Crystal record: Zr8C5N (Immm)

Zr8C5N was modelled from Ti4N3 (Cmmm) by replacing Ti by Zr, then replacing 83.3% of the N by C in an ordered pattern.

VASP relaxed the cell in r2SCAN, with PBE PAW potentials (C, N, Zr_sv), a 520 eV cutoff, Gaussian smearing of 0.1 eV. A copy was also relaxed with PBEsol (VASP) and the machine-learned potential PET-OMAD-S.

Computing times, on virtual CPUs of a shared AMD EPYC server
Method | k-points | One run
r2SCAN (VASP) | 6×6×6 | 3.8 min on 12 CPUs
PBEsol (VASP) | 6×6×6 | 3 min on 6 CPUs
MS1 (VASP) | 6×6×6 | 6.4 min on 6 CPUs
PET-OMAD-S | n/a | under 1 s on 1 CPU
One run is the wall time to compute the 14-atom cell from scratch, at fixed geometry with those k-points, plus any analysis of its bands, orbitals and charges, which differs between methods.

The formation energy's elemental references include diamond-cubic C. The density of states is a broadened average over interpolated bands, and can be 20% or more from the value at the Fermi level itself.

The crystal is orthorhombic (Immm). Its primitive cell in extended XYZ format, in Å:
14
Lattice="3.8549 5.4626 0 -5.7265 -0.0503 3.3232 5.7265 0.0503 3.3232" pbc="T T T"
C 1.927 2.731 1.662
C -0.936 2.706 3.323
C 4.791 2.756 3.323
C 2.863 0.025 3.323
C -2.863 -0.025 3.323
N 1.927 2.731 4.985
Zr 2.836 4.019 6.645
Zr 2.836 4.019 3.325
Zr 1.019 1.444 6.645
Zr 1.019 1.444 3.325
Zr 0.051 4.055 1.662
Zr 0.061 4.049 4.985
Zr 3.804 1.407 1.662
Zr 3.794 1.414 4.985

At 0 K, PET-OMAD-S finds no imaginary vibration at the zone centre. Its r2SCAN energy of mixing from Zr4N3 and Zr4C3 in the Cmmm structure is −13 meV/atom.

Property | Method and value
Formation energy (eV/atom) | r2SCAN gives −1.100, PBEsol gives −1.005, PET-OMAD-S gives −1.007
Volume per atom (Å³) | r2SCAN gives 14.76, PBEsol gives 14.38, PET-OMAD-S gives 14.36
Bulk modulus (GPa) | PET-OMAD-S gives 169
Density of states within 0.4 eV of E_F (states/eV per atom) | r2SCAN gives 0.35, PBEsol gives 0.37

It has no band gap in r2SCAN, and the states at the Fermi level are mainly Zr d.